Relaxed structures: B2NAs

In B2NAs, every As atom was replaced by P or Sb. Each began in the structure of B2NAs, and the atoms and the lattice relaxed within its symmetry.

B2NP (P-6m2), held on the lattice of B2NAs, relaxed in rev-vdW-DF2 (Quantum ESPRESSO) (doubtful):
{"group": "P-6m2", "cell": {"a": 3.059, "c": 6.694}, "sites": [["B", "1e", "2/3", "1/3", 0], ["B", "1f", "2/3", "1/3", 0.5], ["N", "1b", 0, 0, 0.5], ["P", "1c", "1/3", "2/3", 0]]}
